NiCo4Pd (P2/m)

This crystal was built from MnCo4Pd (P2/m; itself made from Co2Pd by substitution) by replacing Mn by Ni.

Method
The geometry is from r2SCAN (500 eV cutoff) under symmetry constraints. Values from the hybrid HSE06 and PBEsol follow a separate relaxation.

Computing times, on virtual CPUs of a shared AMD EPYC server
Method | k-points | One run
r2SCAN | 9×15×6 | 93 s on 2 CPUs
PBEsol | 9×15×6 | 95 s on 1 CPU
HSE06 | 7×12×5 | 85 s on 8 CPUs
PBEsol+DMFT (w2dynamics) | 14×8×6 | not given
One run is the wall time to compute the 6-atom cell from scratch, at fixed geometry with those k-points, plus any analysis of its bands, orbitals and charges, which differs between methods. DMFT's k-points and times are for primitive cells, which can have fewer atoms, and one run covers its bands and all the iterations of its loop.

r2SCAN tends to overstate a metal's moments. HSE06 tends to make a metal's bands too wide and its moments too large, so a GGA is often nearer to measurement. Bulk NiCo4Pd was computed with parallel spins. At its relaxed geometry under PBEsol, the lower of two antiparallel starts ends about 35 meV per magnetic atom higher, and no other order was tried.

Structure
The crystal is monoclinic (P2/m). Its primitive cell in JSON:
{"lattice_angstrom": [[4.3507, 0.0, -0.0316], [0.0, 2.5536, 0.0], [-0.0433, 0.0, 6.1943]], "species": ["Ni", "Co", "Co", "Co", "Co", "Pd"], "fractional": [[0.0, 0.0, 0.0], [0.3296, 0.0, 0.6514], [0.1589, 0.5, 0.3387], [0.8411, 0.5, 0.6613], [0.6704, 0.0, 0.3486], [0.5, 0.5, 0.0]]}

Properties
Property | Method and value
Formation energy (eV/atom) | r2SCAN gives 0.040, HSE06 gives −0.197, PBEsol gives 0.049
Spin moment per atom (μB) | r2SCAN gives 1.40, HSE06 gives 1.60, PBEsol gives 1.27
Volume per atom (Å³) | r2SCAN gives 11.47, HSE06 gives 12.72, PBEsol gives 11.21
Bulk modulus (GPa) | PBEsol gives 231

It has no band gap in r2SCAN, and the states at the Fermi level are mainly Co d. It has none in HSE06 either. The hybrid HSEsol in a DFT program has no result, as it relaxes the crystal to another structure. Dynamical mean-field theory (PBEsol+DMFT in w2dynamics; U = 7.3 eV and J = 0.88 eV on Co d; U = 8.5 eV and J = 0.93 eV on Ni d; U = 5.1 eV and J = 0.7 eV on Pd d) describes the paramagnet at 600 K. Such results depend on U and J. The paramagnet is a metal whose quasiparticles are damped, so its mass enhancement is rough. It has a mass enhancement of 2.6 and unscreened d moments of up to 1.0 μB.

Stability
At 0 K, r2SCAN finds no imaginary vibration at the zone centre. In r2SCAN it is unstable against its elements.